CdIr2Ge2 (I4/mmm)

CdIr2Ge2 was built from CaIr2Ge2 (I4/mmm) by replacing Ca by Cd.

Method
The geometry is from PBEsol (our DFT code, 420 eV cutoff) under symmetry constraints. Values from the hybrid HSE06 (our DFT code), the machine-learned potential MACE-MPA-0 and r2SCAN (our DFT code) follow a separate relaxation.

Computing times, on virtual CPUs of a shared AMD EPYC server
Method | k-points | One run
PBEsol (our DFT code) | 10×10×10 | 51 s on 1 CPU
MS-PBEl (VASP) | 10×10×10 | not given
r2SCAN (our DFT code) | 10×10×10 | 31 s on 1 CPU
HSE06 (our DFT code) | 8×8×8 | 93 s on 6 CPUs
MACE-MPA-0 | n/a | under 1 s on 1 CPU
One run is the wall time to compute the 5-atom cell from scratch, at fixed geometry with those k-points, plus any analysis of its bands, orbitals and charges, which differs between methods.

A machine-learned potential finds that this structure, once disturbed, distorts and gains at least 50 meV per atom. HSE06 tends to make a metal's bands too wide and its moments too large, so a GGA is often nearer to measurement. The density of states is a broadened average over interpolated bands, and can be 20% or more from the value at the Fermi level itself.

Structure
The crystal is tetragonal (I4/mmm). Its primitive cell in JSON:
{"lattice_angstrom": [[0.0, -4.1885, 0.0], [-4.1885, 0.0, 0.0], [2.0942, -2.0942, -4.8963]], "species": ["Cd", "Ge", "Ge", "Ir", "Ir"], "fractional": [[0.0, 0.0, 0.0], [0.3783, 0.6217, 0.2434], [0.6217, 0.3783, 0.7566], [0.75, 0.75, 0.5], [0.25, 0.25, 0.5]]}

Properties
Property | PBEsol | HSE06 | MACE-MPA-0 | r2SCAN
Formation energy (eV/atom) | −0.090 | −0.218 | −0.105 | −0.130
Volume per atom (Å³) | 17.18 | 17.30 | 17.79 | 17.39
Density of states at E_F (states/eV per atom) | 0.28 | 0.24 | n/a | 0.27
Highest phonon at Γ (cm⁻¹) | 336 | 332 | 272 | 330

It has no band gap in PBEsol. It has none in HSE06 either.

Stability
At 0 K, PBEsol finds almost no stiffness against one strain.